Relaxed structures: Cr3Ir

In Cr3Ir, one Ir atom in 8 was replaced by Li, Ga or W. All runs used one cell of 32 atoms, in which the atoms and the lattice relaxed.

Cr3Ir (Pm-3n), relaxed in r2SCAN-L (VASP):
{"group": "Pm-3n", "cell": {"a": 4.616}, "sites": [["Cr", "6c", 0, 0.5, 0.25], ["Ir", "2a", 0, 0, 0]]}

Li substituting for Ir in Cr3Ir (Pm-3n), 1 in 8, relaxed in r2SCAN (our DFT code):
{"group": "Im-3", "cell": {"a": 9.187}, "sites": [["Cr", "24g", 0, 0.2437, 0.1202], ["Cr", "24g", 0, 0.2503, 0.3767], ["Ir", "6b", 0, 0, 0.5], ["Ir", "8c", 0.25, 0.25, 0.25], ["Li", "2a", 0, 0, 0]]}

Li substituting for Ir in Cr3Ir (Pm-3n), 1 in 8, relaxed in PBEsol (our DFT code):
{"group": "Im-3", "cell": {"a": 9.15}, "sites": [["Cr", "24g", 0, 0.2446, 0.1204], ["Cr", "24g", 0, 0.2503, 0.3759], ["Ir", "6b", 0, 0, 0.5], ["Ir", "8c", 0.25, 0.25, 0.25], ["Li", "2a", 0, 0, 0]]}

Li substituting for Ir in Cr3Ir (Pm-3n), 1 in 8, relaxed in r2SCAN-L (VASP):
{"group": "Im-3", "cell": {"a": 9.196}, "sites": [["Cr", "24g", 0, 0.2431, 0.1189], ["Cr", "24g", 0, 0.2509, 0.377], ["Ir", "6b", 0, 0, 0.5], ["Ir", "8c", 0.25, 0.25, 0.25], ["Li", "2a", 0, 0, 0]]}

Li substituting for Ir in Cr3Ir (Pm-3n), 1 in 8, relaxed in HSE06 (our DFT code):
{"group": "Im-3", "cell": {"a": 9.133}, "sites": [["Cr", "24g", 0, 0.2396, 0.1215], ["Cr", "24g", 0, 0.2478, 0.3766], ["Ir", "6b", 0, 0, 0.5], ["Ir", "8c", 0.25, 0.25, 0.25], ["Li", "2a", 0, 0, 0]]}

Ga substituting for Ir in Cr3Ir (Pm-3n), 1 in 8, relaxed in r2SCAN (our DFT code):
{"group": "Im-3", "cell": {"a": 9.211}, "sites": [["Cr", "24g", 0, 0.2476, 0.1249], ["Cr", "24g", 0, 0.2495, 0.3744], ["Ga", "2a", 0, 0, 0], ["Ir", "6b", 0, 0, 0.5], ["Ir", "8c", 0.25, 0.25, 0.25]]}

Ga substituting for Ir in Cr3Ir (Pm-3n), 1 in 8, relaxed in PBEsol (our DFT code):
{"group": "Im-3", "cell": {"a": 9.172}, "sites": [["Cr", "24g", 0, 0.2481, 0.1237], ["Cr", "24g", 0, 0.2499, 0.3751], ["Ga", "2a", 0, 0, 0], ["Ir", "6b", 0, 0, 0.5], ["Ir", "8c", 0.25, 0.25, 0.25]]}

Ga substituting for Ir in Cr3Ir (Pm-3n), 1 in 8, relaxed in r2SCAN-L (VASP):
{"group": "Im-3", "cell": {"a": 9.219}, "sites": [["Cr", "24g", 0, 0.2473, 0.1243], ["Cr", "24g", 0, 0.2496, 0.3746], ["Ga", "2a", 0, 0, 0], ["Ir", "6b", 0, 0, 0.5], ["Ir", "8c", 0.25, 0.25, 0.25]]}

Ga substituting for Ir in Cr3Ir (Pm-3n), 1 in 8, relaxed in HSE06 (our DFT code) (doubtful: the cells may differ in a second way, such as a distortion that only some of them made, so their differences needn't come from the stated change):
{"group": "Im-3", "cell": {"a": 9.165}, "sites": [["Cr", "24g", 0, 0.246, 0.131], ["Cr", "24g", 0, 0.2486, 0.3701], ["Ga", "2a", 0, 0, 0], ["Ir", "6b", 0, 0, 0.5], ["Ir", "8c", 0.25, 0.25, 0.25]]}

W substituting for Ir in Cr3Ir (Pm-3n), 1 in 8, relaxed in r2SCAN (our DFT code):
{"group": "Im-3", "cell": {"a": 9.238}, "sites": [["Cr", "24g", 0, 0.2499, 0.3738], ["Cr", "24g", 0, 0.2509, 0.1256], ["Ir", "6b", 0, 0, 0.5], ["Ir", "8c", 0.25, 0.25, 0.25], ["W", "2a", 0, 0, 0]]}

W substituting for Ir in Cr3Ir (Pm-3n), 1 in 8, relaxed in PBEsol (our DFT code):
{"group": "Im-3", "cell": {"a": 9.199}, "sites": [["Cr", "24g", 0, 0.2498, 0.3738], ["Cr", "24g", 0, 0.2512, 0.1254], ["Ir", "6b", 0, 0, 0.5], ["Ir", "8c", 0.25, 0.25, 0.25], ["W", "2a", 0, 0, 0]]}

W substituting for Ir in Cr3Ir (Pm-3n), 1 in 8, relaxed in r2SCAN+rVV10 (our DFT code):
{"group": "Im-3", "cell": {"a": 9.215}, "sites": [["Cr", "24g", 0, 0.2497, 0.3737], ["Cr", "24g", 0, 0.2509, 0.1258], ["Ir", "6b", 0, 0, 0.5], ["Ir", "8c", 0.25, 0.25, 0.25], ["W", "2a", 0, 0, 0]]}

W substituting for Ir in Cr3Ir (Pm-3n), 1 in 8, relaxed in r2SCAN-L (VASP):
{"group": "Im-3", "cell": {"a": 9.248}, "sites": [["Cr", "24g", 0, 0.2498, 0.3735], ["Cr", "24g", 0, 0.251, 0.1259], ["Ir", "6b", 0, 0, 0.5], ["Ir", "8c", 0.25, 0.25, 0.25], ["W", "2a", 0, 0, 0]]}

W substituting for Ir in Cr3Ir (Pm-3n), 1 in 8, relaxed in HSE06 (our DFT code):
{"group": "Im-3", "cell": {"a": 9.185}, "sites": [["Cr", "24g", 0, 0.2501, 0.3744], ["Cr", "24g", 0, 0.2502, 0.1256], ["Ir", "6b", 0, 0, 0.5], ["Ir", "8c", 0.25, 0.25, 0.25], ["W", "2a", 0, 0, 0]]}
